Relaxed structures: YScInN3

The amount of C in strained YScInN3 was varied, by putting it in place of one N atom (next to 1 In, 4 Sc and 1 Y) in cells of 30 and 12 atoms. In each cell the atoms and the lattice normal to the strained plane relaxed.

YScInN3 (Imm2), under -1% of biaxial strain in the (100) plane, relaxed in SCAN (VASP):
{"group": "Imm2", "cell": {"a": 3.311, "b": 3.333, "c": 14.026}, "sites": [["In", "2a", 0, 0, 0.6623], ["N", "2a", 0, 0, 0.1616], ["N", "2a", 0, 0, 0.5014], ["N", "2a", 0, 0, 0.8407], ["Sc", "2a", 0, 0, 0.0018], ["Y", "2a", 0, 0, 0.3322]]}

C substituting for N (next to 1 In, 4 Sc and 1 Y) in YScInN3 (Imm2), under -1% of biaxial strain in the (100) plane, 6.67% C, spin-polarized, relaxed in PBE (Quantum ESPRESSO):
30
Lattice="0 -6.6223 3.3746 0 -3.3112 -6.7493 7.0132 4.9667 1.6874" pbc="T T T"
N 0.01 -4.984 -5.072
In 2.281 -1.656 -5.062
Sc 0.024 -6.617 -3.394
N 2.275 -6.605 -3.397
Sc 0.024 -3.317 -3.355
N 2.275 -3.329 -3.353
Y 4.661 -3.312 -3.369
Y 4.663 0.006 -3.374
C 0.03 -8.278 -1.687
In 2.273 -4.974 -1.685
N 4.786 -4.973 -1.689
N 0.01 -4.949 -1.677
N 0.009 -1.664 -1.673
In 2.274 -1.658 -1.694
N 4.787 -1.654 -1.693
N 4.787 1.654 -1.681
Sc 0.024 -6.606 0.008
N 2.276 -6.601 0.019
Sc 0.023 -3.311 0
N 2.266 -3.311 0
Y 4.65 -3.311 0
Sc 0.024 -0.016 -0.008
N 2.276 -0.021 -0.019
Y 4.663 -0.006 -0.001
N 0.009 -4.959 1.673
In 2.274 -4.965 1.694
In 2.273 -1.648 1.685
N 4.786 -1.65 1.689
N 4.757 1.656 1.687
Y 4.661 -3.31 3.369

C substituting for N (next to 1 In, 4 Sc and 1 Y) in YScInN3 (Imm2), under -1% of biaxial strain in the (100) plane, 16.7% C, spin-polarized, relaxed in PBE (Quantum ESPRESSO):
12
Lattice="0 3.3113 3.3991 0 3.311 -3.3988 -7.0132 -1.6555 1.6994" pbc="T T T"
Sc -6.978 1.656 -1.699
N -4.728 1.656 -1.699
Y -2.33 1.656 -1.699
N -6.993 0 0
In -4.742 0 0
N -2.248 0 0
C -6.995 3.311 0
In -4.723 3.311 0
N -2.254 3.311 0
Sc -6.983 1.656 1.7
N -4.742 1.656 1.7
Y -2.39 1.656 1.7

C substituting for N (next to 1 In, 4 Sc and 1 Y) in YScInN3 (Imm2), under -1% of biaxial strain in the (100) plane, 16.7% C, spin-polarized, relaxed in SCAN (VASP):
12
Lattice="0 3.3108 3.3776 0 3.3115 -3.3784 -7.0132 -1.6558 1.6892" pbc="T T T"
Sc -6.967 1.656 -1.689
N -4.734 1.656 -1.689
Y -2.326 1.656 -1.689
N -6.982 0 0
In -4.732 0 0
N -2.27 0 0
C -6.989 3.311 0
In -4.709 3.311 0
N -2.301 3.311 0
Sc -6.96 1.655 1.689
N -4.747 1.655 1.689
Y -2.387 1.655 1.689
